Crystal record: In7BAs8 (Pmm2)

In7BAs8 was modelled from In7GaAs8 (Pmm2; itself made from InAs by substitution) by replacing Ga by B.

Structure relaxed by PBEsol in the program VASP. Relaxed separately: the machine-learned potential PET-OMAD-S.

Computing times, on virtual CPUs of a shared server
Method | k-points | Work | Runs | Total CPU time
PBEsol (VASP) | 6×3×2 | 3 cells of 16 atoms, relaxed | 26 | 2.3 h
MS2 (VASP) | 6×3×2 | 3 cells of 16 atoms, relaxed | 13 | 7 h
PET-OMAD-S | n/a | 3 cells of 16 atoms, relaxed, some with phonons and elastic constants | 119 | 0.7 min
This crystal was computed as one of a series. A total includes any relaxation, mostly from another method's geometry, and further runs for band edges, spin states, other properties or references, whose cells and meshes can differ.

A machine-learned potential finds that this structure, once disturbed, distorts and gains at least 8 meV per atom.

Method | Formation energy (eV/atom) | Volume per atom (Å³) | Bulk modulus (GPa)
PBEsol | −0.063 | 26.15 | n/a
PET-OMAD-S | −0.071 | 26.13 | 57

It has no band gap in PBEsol.

At 0 K, PET-OMAD-S finds no imaginary vibration in a supercell of 32 atoms.

The crystal is orthorhombic (Pmm2). Its primitive cell in POSCAR format:
In7BAs8
1.0
4.188 0 0
0 -8.3977 0
0 0 -11.8945
B As In
1 8 7
Direct
0 0.5 0.1176
0 0.288 0.0217
0.5 0 0.768
0 0.2491 0.4937
0 0.7509 0.4937
0.5 0 0.2502
0.5 0.5 0.2115
0 0.712 0.0217
0.5 0.5 0.7474
0.5 0.2654 0.8886
0 0 0.6303
0.5 0.2653 0.3614
0.5 0.7347 0.3614
0 0 0.1245
0.5 0.7346 0.8886
0 0.5 0.6198

In has 4 As at 2.57 to 2.71 Å; B has 4 As at 2.11 to 2.37 Å.